Relaxed structures: Ag3TiF7

In Ag3TiF7, every Ti atom was replaced by Zr or Sn. Each began in the structure of Ag3TiF7, and the atoms and the lattice relaxed within its symmetry.

Ag3TiF7 (Cm), relaxed in r2SCAN+rVV10 (our DFT code):
{"group": "Cm", "cell": {"a": 7.539, "b": 7.277, "c": 6.029, "beta": 119.12}, "sites": [["Ag", "2a", 0.4754, 0.5, 0.9785], ["Ag", "4b", 0.4809, 0.2832, 0.3854], ["F", "2a", 0.1211, 0.5, 0.7496], ["F", "2a", 0.1305, 0, 0.7133], ["F", "2a", 0.3632, 0, 0.1495], ["F", "4b", 0.1276, 0.3216, 0.1166], ["F", "4b", 0.3475, 0.2166, 0.6742], ["Ti", "2a", 0.4334, 0, 0.8782]]}

Ag3TiF7 (Cm), relaxed in LDA (SIESTA):
{"group": "Cm", "cell": {"a": 7.345, "b": 7.08, "c": 5.902, "beta": 118.39}, "sites": [["Ag", "2a", 0.4741, 0.5, 0.985], ["Ag", "4b", 0.4829, 0.2827, 0.3883], ["F", "2a", 0.1129, 0.5, 0.7291], ["F", "2a", 0.1288, 0, 0.7155], ["F", "2a", 0.3627, 0, 0.1534], ["F", "4b", 0.1332, 0.3202, 0.1142], ["F", "4b", 0.346, 0.2266, 0.6789], ["Ti", "2a", 0.4328, 0, 0.8757]]}

Ag3ZrF7 (Cm), relaxed in PBEsol (our DFT code):
{"group": "Cm", "cell": {"a": 7.551, "b": 7.826, "c": 6.252, "beta": 119.7}, "sites": [["Ag", "2a", 0.0025, 0, 0.0125], ["Ag", "4b", 0.4733, 0.2989, 0.3736], ["F", "2a", 0.1124, 0, 0.7121], ["F", "2a", 0.1673, 0.5, 0.8055], ["F", "2a", 0.3572, 0, 0.1605], ["F", "4b", 0.1186, 0.3115, 0.1198], ["F", "4b", 0.3404, 0.1948, 0.6319], ["Zr", "2a", 0.4318, 0, 0.8802]]}

Ag3ZrF7 (Cm), relaxed in r2SCAN+rVV10 (our DFT code):
{"group": "Cm", "cell": {"a": 7.691, "b": 7.461, "c": 6.173, "beta": 119.28}, "sites": [["Ag", "2a", 0.4797, 0.5, 0.9833], ["Ag", "4b", 0.4803, 0.287, 0.3828], ["F", "2a", 0.1207, 0, 0.7121], ["F", "2a", 0.1371, 0.5, 0.7588], ["F", "2a", 0.3619, 0, 0.1647], ["F", "4b", 0.1297, 0.3106, 0.1235], ["F", "4b", 0.342, 0.2208, 0.6555], ["Zr", "2a", 0.4323, 0, 0.8792]]}

Ag3SnF7 (Cm), relaxed in PBEsol (our DFT code):
{"group": "Cm", "cell": {"a": 7.626, "b": 7.625, "c": 6.212, "beta": 120.06}, "sites": [["Ag", "2a", 0.4944, 0.5, 0.001], ["Ag", "4b", 0.4763, 0.2963, 0.3783], ["F", "2a", 0.1167, 0, 0.716], ["F", "2a", 0.1541, 0.5, 0.7845], ["F", "2a", 0.3638, 0, 0.1619], ["F", "4b", 0.1204, 0.3099, 0.1196], ["F", "4b", 0.3388, 0.2036, 0.6408], ["Sn", "2a", 0.4356, 0, 0.8809]]}

Ag3SnF7 (Cm), relaxed in r2SCAN+rVV10 (our DFT code):
{"group": "Cm", "cell": {"a": 7.698, "b": 7.369, "c": 6.109, "beta": 119.22}, "sites": [["Ag", "2a", 0.4741, 0.5, 0.9786], ["Ag", "4b", 0.4833, 0.2847, 0.3878], ["F", "2a", 0.1244, 0.5, 0.7397], ["F", "2a", 0.1252, 0, 0.7147], ["F", "2a", 0.3639, 0, 0.1608], ["F", "4b", 0.1301, 0.3126, 0.1211], ["F", "4b", 0.3422, 0.2239, 0.6646], ["Sn", "2a", 0.4366, 0, 0.8809]]}

Ag3SnF7 (Cm), relaxed in LDA (SIESTA):
{"group": "Cm", "cell": {"a": 7.53, "b": 7.194, "c": 5.951, "beta": 118.27}, "sites": [["Ag", "2a", 0.4685, 0.5, 0.9825], ["Ag", "4b", 0.4875, 0.2845, 0.3902], ["F", "2a", 0.1151, 0.5, 0.7119], ["F", "2a", 0.1204, 0, 0.714], ["F", "2a", 0.3606, 0, 0.1682], ["F", "4b", 0.1384, 0.3091, 0.1236], ["F", "4b", 0.3415, 0.2369, 0.6689], ["Sn", "2a", 0.4364, 0, 0.8796]]}

Ag3ZrF7 (Cm), held on the lattice of Ag3TiF7, relaxed in r2SCAN (our DFT code):
{"group": "Cm", "cell": {"a": 7.614, "b": 7.376, "c": 6.117, "beta": 119.97}, "sites": [["Ag", "2a", 0.4767, 0.5, 0.9869], ["Ag", "4b", 0.4817, 0.2872, 0.3842], ["F", "2a", 0.1187, 0, 0.7179], ["F", "2a", 0.1289, 0.5, 0.7441], ["F", "2a", 0.3693, 0, 0.1719], ["F", "4b", 0.1351, 0.3095, 0.1213], ["F", "4b", 0.3383, 0.225, 0.6557], ["Zr", "2a", 0.4318, 0, 0.8786]]}

Ag3ZrF7 (Cm), held on the lattice of Ag3TiF7, relaxed in PBEsol (our DFT code):
{"group": "Cm", "cell": {"a": 7.513, "b": 7.481, "c": 6.091, "beta": 119.83}, "sites": [["Ag", "2a", 0.4834, 0.5, 0], ["Ag", "4b", 0.4777, 0.2953, 0.3803], ["F", "2a", 0.1156, 0, 0.7262], ["F", "2a", 0.1402, 0.5, 0.7579], ["F", "2a", 0.3765, 0, 0.1799], ["F", "4b", 0.1333, 0.307, 0.1158], ["F", "4b", 0.333, 0.2138, 0.6425], ["Zr", "2a", 0.4322, 0, 0.8804]]}

Ag3ZrF7 (Cm), held on the lattice of Ag3TiF7, relaxed in r2SCAN+rVV10 (our DFT code):
{"group": "Cm", "cell": {"a": 7.542, "b": 7.274, "c": 6.032, "beta": 119.16}, "sites": [["Ag", "2a", 0.4694, 0.5, 0.9858], ["Ag", "4b", 0.4838, 0.2887, 0.3863], ["F", "2a", 0.1195, 0, 0.7238], ["F", "2a", 0.1206, 0.5, 0.7266], ["F", "2a", 0.3716, 0, 0.1777], ["F", "4b", 0.1399, 0.3093, 0.1186], ["F", "4b", 0.3376, 0.2305, 0.6596], ["Zr", "2a", 0.4319, 0, 0.8787]]}
